Relaxed structures: Cu2GeS3

The Cu and Ge atoms of Cu2GeS3 were arranged in different patterns on the sites that they share. All patterns used one cell of 12 atoms with 6 of these sites, and the atoms and the lattice relaxed.

Cu2GeS3 (started in Cm), Imm2 order, relaxed in LDA (CP2K):
{"group": "Imm2", "cell": {"a": 3.71, "b": 10.926, "c": 5.172}, "sites": [["Cu", "4d", 0, 0.3336, 0.0011], ["Ge", "2a", 0, 0, 0.9702], ["S", "2b", 0, 0.5, 0.7441], ["S", "4d", 0, 0.1693, 0.7409]]}

Cu2GeS3 (Cm), Cm order, relaxed in LDA (CP2K):
{"group": "Cm", "cell": {"a": 6.457, "b": 11.037, "c": 6.333, "beta": 109.86}, "sites": [["Cu", "2a", 0.3271, 0.5, 0.4923], ["Cu", "2a", 0.3442, 0, 0.0176], ["Cu", "4b", 0.333, 0.3347, 0.019], ["Ge", "4b", 0.326, 0.1659, 0.4824], ["S", "2a", 0.2019, 0, 0.6373], ["S", "2a", 0.2047, 0.5, 0.1219], ["S", "4b", 0.1986, 0.1653, 0.1131], ["S", "4b", 0.215, 0.3339, 0.6393]]}
